Computed properties of Sc3Ag2Cu (P-3m1)

This crystal was built from Sc3Au2Cu (P-3m1) by replacing Au by Ag.

The geometry is from r2SCAN (our DFT code, 500 eV cutoff) under symmetry constraints. Values from the hybrid HSE06 (our DFT code) and PBEsol (our DFT code) follow a separate relaxation.

Computing times, on virtual CPUs of a shared Intel Xeon server
Method | k-points | One run
r2SCAN (our DFT code) | 8×8×3 | 1.8 min on 1 CPU
PBEsol (our DFT code) | 8×8×3 | 64 s on 1 CPU
OFR2 (VASP) | 8×8×3 | not given
r2SCAN+rVV10 (our DFT code) | 8×8×3 | 88 s on 2 CPUs
HSE06 (our DFT code) | 8×8×3 | 82 s on 8 CPUs
HISS (our DFT code) | 8×8×3 | 89 s on 8 CPUs
One run is the wall time to compute the 12-atom cell from scratch, at fixed geometry with those k-points, plus any analysis of its bands, orbitals and charges, which differs between methods.

HSE06 tends to make a metal's bands too wide and its moments too large, so a GGA is often nearer to measurement. The density of states is a broadened average over interpolated bands, and can be 20% or more from the value at the Fermi level itself.

Formation energy (eV/atom): r2SCAN gives −0.268, HSE06 gives −0.271, PBEsol gives −0.276
Volume per atom (Å³): r2SCAN gives 18.98, HSE06 gives 19.34, PBEsol gives 18.47
Bulk modulus (GPa): r2SCAN gives 91, PBEsol gives 94
Density of states within 0.4 eV of E_F (states/eV per atom): r2SCAN gives 0.79, HSE06 gives 0.58, PBEsol gives 0.95
Shear modulus (GPa): r2SCAN gives 35, PBEsol gives 35
Debye temperature from elasticity (K): r2SCAN gives 299, PBEsol gives 299

It has no band gap in r2SCAN. It has none in HSE06 or HISS either.

At 0 K, PBEsol finds no imaginary vibration at the zone centre.

data_Sc3Ag2Cu
_symmetry_space_group_name_H-M 'P-3m1'
_symmetry_Int_Tables_number 164
_cell_length_a 4.753
_cell_length_b 4.753
_cell_length_c 11.642
_cell_angle_alpha 90
_cell_angle_beta 90
_cell_angle_gamma 120
loop_
_atom_site_label
_atom_site_fract_x
_atom_site_fract_y
_atom_site_fract_z
Sc1 0 0 0.2435
Sc2 0.3333 0.6667 0.0831
Sc3 0.6667 0.3333 0.4093
Cu1 0.6667 0.3333 0.1639
Ag1 0 0 0
Ag2 0 0 0.5
Ag3 0.3333 0.6667 0.3337